Relaxed structures: AuCuF6

Shear strain was applied to AuCuF6 between [0001] and [11-20]. The strain is the decrease of the right angle between them, in hundredths of a radian. Only the atoms relaxed in the strained cells.

AuCuF6 (R-3), relaxed in PBEsol (our DFT code):
{"group": "R-3", "cell": {"a": 5.354, "c": 13.656}, "sites": [["Au", "3b", 0, 0, 0.5], ["Cu", "3a", 0, 0, 0], ["F", "18f", 0.0047, 0.5889, 0.7486]]}

AuCuF6 (R-3), relaxed in HISS (our DFT code):
{"group": "R-3", "cell": {"a": 5.557, "c": 13.738}, "sites": [["Au", "3b", 0, 0, 0.5], ["Cu", "3a", 0, 0, 0], ["F", "18f", 0.0103, 0.5483, 0.2475]]}

AuCuF6 (R-3), relaxed in LDA (SIESTA) (doubtful: it relaxed to a cell whose proportions differ from the given one's by over 8%):
{"group": "R-3", "cell": {"a": 4.81, "c": 14.03}, "sites": [["Au", "3b", 0, 0, 0.5], ["Cu", "3a", 0, 0, 0], ["F", "18f", 0.0029, 0.3268, 0.0813]]}

AuCuF6 (R-3), +1.5% shear strain between [0001] and [11-20], relaxed in r2SCAN (our DFT code):
{"group": "P-1", "cell": {"a": 5.327, "b": 5.327, "c": 5.472, "alpha": 89.64, "beta": 61.28, "gamma": 60.0}, "sites": [["Au", "1g", 0, 0.5, 0.5], ["Cu", "1a", 0, 0, 0], ["F", "2i", 0.0799, 0.6654, 0.7632], ["F", "2i", 0.0909, 0.7579, 0.2499], ["F", "2i", 0.4919, 0.8377, 0.7496]]}

AuCuF6 (R-3), +1.5% shear strain between [0001] and [11-20], relaxed in PBEsol (our DFT code):
{"group": "P-1", "cell": {"a": 5.354, "b": 5.354, "c": 5.469, "alpha": 89.64, "beta": 61.1, "gamma": 60.0}, "sites": [["Au", "1g", 0, 0.5, 0.5], ["Cu", "1a", 0, 0, 0], ["F", "2i", 0.0759, 0.6679, 0.764], ["F", "2i", 0.0882, 0.7577, 0.2504], ["F", "2i", 0.4928, 0.834, 0.7488]]}

AuCuF6 (R-3), +1.5% shear strain between [0001] and [11-20], relaxed in r2SCAN+SOC (our DFT code):
{"group": "P-1", "cell": {"a": 5.329, "b": 5.329, "c": 5.476, "alpha": 89.64, "beta": 61.29, "gamma": 60.0}, "sites": [["Au", "1g", 0, 0.5, 0.5], ["Cu", "1a", 0, 0, 0], ["F", "2i", 0.0801, 0.6648, 0.7627], ["F", "2i", 0.0909, 0.7574, 0.2504], ["F", "2i", 0.493, 0.8372, 0.7491]]}

AuCuF6 (R-3), +1.5% shear strain between [0001] and [11-20], relaxed in HISS (our DFT code):
{"group": "P-1", "cell": {"a": 5.557, "b": 5.56, "c": 5.56, "alpha": 60.0, "beta": 89.65, "gamma": 60.39}, "sites": [["Au", "1f", 0.5, 0, 0.5], ["Cu", "1a", 0, 0, 0], ["F", "2i", 0.2533, 0.9606, 0.302], ["F", "2i", 0.2591, 0.481, 0.2214], ["F", "2i", 0.2597, 0.0374, 0.7493]]}

AuCuF6 (R-3), +3% shear strain between [0001] and [11-20], relaxed in r2SCAN (our DFT code):
{"group": "P-1", "cell": {"a": 5.328, "b": 5.328, "c": 5.439, "alpha": 89.28, "beta": 61.5, "gamma": 60.01}, "sites": [["Au", "1g", 0, 0.5, 0.5], ["Cu", "1a", 0, 0, 0], ["F", "2i", 0.0694, 0.6672, 0.7724], ["F", "2i", 0.0925, 0.7612, 0.2537], ["F", "2i", 0.492, 0.8314, 0.7443]]}

AuCuF6 (R-3), +3% shear strain between [0001] and [11-20], relaxed in PBEsol (our DFT code):
{"group": "P-1", "cell": {"a": 5.354, "b": 5.354, "c": 5.436, "alpha": 61.32, "beta": 89.28, "gamma": 60.01}, "sites": [["Au", "1f", 0.5, 0, 0.5], ["Cu", "1a", 0, 0, 0], ["F", "2i", 0.1728, 0.5069, 0.2568], ["F", "2i", 0.2385, 0.9107, 0.7454], ["F", "2i", 0.3301, 0.9354, 0.2262]]}

AuCuF6 (R-3), +3% shear strain between [0001] and [11-20], relaxed in r2SCAN+SOC (our DFT code):
{"group": "P-1", "cell": {"a": 5.33, "b": 5.33, "c": 5.443, "alpha": 89.28, "beta": 61.51, "gamma": 60.01}, "sites": [["Au", "1g", 0, 0.5, 0.5], ["Cu", "1a", 0, 0, 0], ["F", "2i", 0.0699, 0.6665, 0.7716], ["F", "2i", 0.0923, 0.7608, 0.2541], ["F", "2i", 0.4933, 0.831, 0.7439]]}

AuCuF6 (R-3), +3% shear strain between [0001] and [11-20], relaxed in LDA (SIESTA) (doubtful: it relaxed to a cell whose proportions differ from the given one's by over 8%):
{"group": "P-1", "cell": {"a": 4.812, "b": 4.812, "c": 5.376, "alpha": 89.25, "beta": 64.25, "gamma": 60.01}, "sites": [["Au", "1g", 0, 0.5, 0.5], ["Cu", "1a", 0, 0, 0], ["F", "2i", 0.154, 0.5952, 0.762], ["F", "2i", 0.1655, 0.7569, 0.2476], ["F", "2i", 0.489, 0.9079, 0.7538]]}

AuCuF6 (R-3), +4.5% shear strain between [0001] and [11-20], relaxed in r2SCAN (our DFT code) (doubtful):
{"group": "P-1", "cell": {"a": 5.328, "b": 5.328, "c": 5.406, "alpha": 88.92, "beta": 61.72, "gamma": 60.01}, "sites": [["Au", "1g", 0, 0.5, 0.5], ["Cu", "1a", 0, 0, 0], ["F", "2i", 0.0584, 0.67, 0.7811], ["F", "2i", 0.0939, 0.7642, 0.257], ["F", "2i", 0.4921, 0.825, 0.739]]}

AuCuF6 (R-3), +4.5% shear strain between [0001] and [11-20], relaxed in PBEsol (our DFT code):
{"group": "P-1", "cell": {"a": 5.355, "b": 5.355, "c": 5.403, "alpha": 61.53, "beta": 88.92, "gamma": 60.01}, "sites": [["Au", "1f", 0.5, 0, 0.5], ["Cu", "1a", 0, 0, 0], ["F", "2i", 0.18, 0.5066, 0.263], ["F", "2i", 0.2351, 0.9095, 0.7418], ["F", "2i", 0.3269, 0.9478, 0.2165]]}

AuCuF6 (R-3), +4.5% shear strain between [0001] and [11-20], relaxed in r2SCAN+SOC (our DFT code):
{"group": "P-1", "cell": {"a": 5.33, "b": 5.33, "c": 5.41, "alpha": 88.92, "beta": 61.73, "gamma": 60.01}, "sites": [["Au", "1g", 0, 0.5, 0.5], ["Cu", "1a", 0, 0, 0], ["F", "2i", 0.0589, 0.6693, 0.7803], ["F", "2i", 0.0937, 0.7638, 0.2574], ["F", "2i", 0.4936, 0.8246, 0.7384]]}

AuCuF6 (R-3), +4.5% shear strain between [0001] and [11-20], relaxed in HISS (our DFT code):
{"group": "P-1", "cell": {"a": 5.489, "b": 5.56, "c": 5.56, "alpha": 60.01, "beta": 88.93, "gamma": 60.81}, "sites": [["Au", "1f", 0.5, 0, 0.5], ["Cu", "1a", 0, 0, 0], ["F", "2i", 0.2523, 0.0323, 0.7577], ["F", "2i", 0.2547, 0.9578, 0.3024], ["F", "2i", 0.2625, 0.4718, 0.2275]]}

AuCuF6 (R-3), +4.5% shear strain between [0001] and [11-20], relaxed in LDA (SIESTA) (doubtful: it relaxed to a cell whose proportions differ from the given one's by over 8%):
{"group": "P-1", "cell": {"a": 4.812, "b": 4.812, "c": 5.345, "alpha": 88.87, "beta": 64.51, "gamma": 60.02}, "sites": [["Au", "1g", 0, 0.5, 0.5], ["Cu", "1a", 0, 0, 0], ["F", "2i", 0.1518, 0.5949, 0.7646], ["F", "2i", 0.1676, 0.7582, 0.2495], ["F", "2i", 0.4883, 0.9043, 0.7531]]}
